Relaxed structures: Sr2Ti2AsSbOF2

Films of Sr2Ti2AsSbOF2 with (100) faces were cut to different thicknesses. Each has the bulk's composition, and bare surfaces. Indices refer to the conventional cell of the ordered crystal (I4mm). The in-plane lattice was held at the bulk's, and all atoms relaxed.

Sr2Ti2AsSbOF2 (I4mm), relaxed in PBEsol:
{"group": "I4mm", "cell": {"a": 4.035, "c": 20.067}, "sites": [["As", "2a", 0, 0, 0.4231], ["F", "4b", 0, 0.5, 0.0723], ["O", "2a", 0, 0, 0.8395], ["Sb", "2a", 0, 0, 0.2348], ["Sr", "2a", 0, 0, 0.0005], ["Sr", "2a", 0, 0, 0.64], ["Ti", "4b", 0, 0.5, 0.3355]]}

The (100) surface of Sr2Ti2AsSbOF2 (I4mm), 4.0 Å film, relaxed in r2SCAN:
18
Lattice="20.2343 0 0 0 4.072 0 0 0 15.0175" pbc="T T F"
As 18.442 2.036 4.905
Ti 16.811 0 5.253
Sb 14.826 2.036 5.513
F 2.214 0 6.524
Sr 20.004 0 6.737
Ti 17.105 2.036 6.986
F 10.711 0 7.178
O 17.391 0 7.233
Sr 13.078 0 7.417
Sr 2.961 2.036 7.6
F 0.594 2.036 7.84
O 7.274 2.036 7.785
Ti 6.988 0 8.032
Sr 9.887 2.036 8.281
F 12.331 2.036 8.494
Sb 4.709 0 9.505
Ti 6.694 2.036 9.765
As 8.325 0 10.113

The (100) surface of Sr2Ti2AsSbOF2 (I4mm), 4.0 Å film, relaxed in PBEsol:
18
Lattice="20.0665 0 0 0 4.0348 0 0 0 15.0175" pbc="T T F"
As 18.441 2.017 5.139
Ti 16.779 0 5.273
Sb 14.784 2.017 5.355
F 2.15 0 6.817
F 10.601 0 6.831
Sr 19.79 0 7.081
Ti 16.892 2.017 7.06
Sr 12.938 0 7.159
O 17.126 0 7.302
O 7.093 2.017 7.715
Sr 2.905 2.017 7.859
Sr 9.756 2.017 7.936
Ti 6.858 0 7.958
F 0.567 2.017 8.187
F 12.183 2.017 8.2
Sb 4.75 0 9.663
Ti 6.745 2.017 9.744
As 8.408 0 9.878

The (100) surface of Sr2Ti2AsSbOF2 (I4mm), 6.1 Å film, relaxed in r2SCAN:
27
Lattice="20.2343 0 0 0 4.072 0 0 0 17.0351" pbc="T T F"
F 1.642 0 6.433
F 11.306 0 6.368
Sb 14.892 2.036 6.412
O 7.02 2.036 6.484
As 18.539 2.036 6.462
Ti 16.937 0 6.574
Sr 2.751 2.036 6.576
Sr 10.177 2.036 6.598
Ti 6.83 0 6.804
Sb 4.681 0 8.518
As 8.683 0 8.518
Sr 13.047 0 8.518
O 16.973 0 8.518
Sr 20.145 0 8.518
F 1.409 2.036 8.518
Ti 6.818 2.036 8.518
F 11.596 2.036 8.518
Ti 16.916 2.036 8.518
Ti 6.83 0 10.231
Sr 10.177 2.036 10.437
Ti 16.937 0 10.461
Sr 2.751 2.036 10.46
F 1.642 0 10.603
O 7.02 2.036 10.551
Sb 14.892 2.036 10.623
As 18.539 2.036 10.573
F 11.306 0 10.667

The (100) surface of Sr2Ti2AsSbOF2 (I4mm), 6.1 Å film, relaxed in PBEsol:
27
Lattice="20.0665 0 0 0 4.0348 0 0 0 17.0351" pbc="T T F"
F 1.64 0 6.428
F 11.162 0 6.373
As 18.442 2.017 6.422
O 6.919 2.017 6.487
Ti 16.844 0 6.59
Sr 2.754 2.017 6.572
Sr 10.005 2.017 6.603
Sb 14.799 2.017 6.562
Ti 6.739 0 6.777
Sb 4.629 0 8.518
As 8.561 0 8.518
Sr 12.851 0 8.518
O 16.947 0 8.518
Sr 20.013 0 8.518
F 1.431 2.017 8.518
Ti 6.733 2.017 8.518
F 11.418 2.017 8.518
Ti 16.94 2.017 8.518
Ti 6.739 0 10.258
Ti 16.844 0 10.445
Sr 10.005 2.017 10.432
Sr 2.754 2.017 10.463
O 6.919 2.017 10.548
Sb 14.799 2.017 10.474
F 1.64 0 10.607
As 18.442 2.017 10.613
F 11.162 0 10.662

The (100) surface of Sr2Ti2AsSbOF2 (I4mm), 8.1 Å film, relaxed in r2SCAN:
36
Lattice="20.2343 0 0 0 4.072 0 0 0 19.0526" pbc="T T F"
F 1.631 0 6.194
O 7.41 2.036 6.448
F 11.304 0 6.528
Sr 2.766 2.036 6.455
Sb 14.797 2.036 6.508
As 18.383 2.036 6.587
Ti 16.781 0 6.7
Ti 7.101 0 6.766
Sr 10.12 2.036 6.797
Sr 0.017 0 8.246
Sb 4.772 0 8.156
F 1.493 2.036 8.375
Sr 12.95 0 8.451
Ti 6.841 2.036 8.462
O 16.755 0 8.624
As 8.665 0 8.698
F 11.584 2.036 8.704
Ti 16.74 2.036 8.66
F 1.467 0 10.348
Ti 6.623 0 10.393
O 6.638 2.036 10.429
As 18.782 2.036 10.355
Ti 16.958 0 10.59
Sr 2.833 2.036 10.602
F 11.61 0 10.678
Sr 10.135 2.036 10.806
Sb 14.89 2.036 10.896
Sr 0.003 0 12.256
Ti 17.218 2.036 12.286
Ti 6.664 2.036 12.353
Sb 4.68 0 12.545
As 8.266 0 12.466
F 1.187 2.036 12.525
Sr 12.883 0 12.597
O 17.527 0 12.605
F 11.748 2.036 12.858

The (100) surface of Sr2Ti2AsSbOF2 (I4mm), 8.1 Å film, relaxed in PBEsol:
36
Lattice="20.0665 0 0 0 4.0348 0 0 0 19.0526" pbc="T T F"
F 1.654 0 6.217
F 11.188 0 6.518
Sr 2.777 2.017 6.509
O 7.305 2.017 6.494
Sb 14.672 2.017 6.485
As 18.27 2.017 6.592
Ti 16.675 0 6.678
Ti 7.011 0 6.802
Sr 10.003 2.017 6.806
Sb 4.719 0 8.243
Sr 0.022 0 8.264
Sr 12.837 0 8.424
F 1.486 2.017 8.399
Ti 6.778 2.017 8.511
O 16.62 0 8.591
Ti 16.613 2.017 8.635
As 8.59 0 8.716
F 11.479 2.017 8.681
As 18.623 2.017 10.337
F 1.446 0 10.372
Ti 6.58 0 10.418
Ti 16.812 0 10.542
O 6.587 2.017 10.462
Sr 2.804 2.017 10.629
F 11.519 0 10.654
Sr 10.055 2.017 10.788
Sb 14.752 2.017 10.81
Sr 20.036 0 12.246
Ti 17.044 2.017 12.251
Ti 6.642 2.017 12.374
As 8.237 0 12.461
Sr 12.81 0 12.544
F 1.155 2.017 12.534
Sb 4.639 0 12.567
O 17.339 0 12.559
F 11.687 2.017 12.836
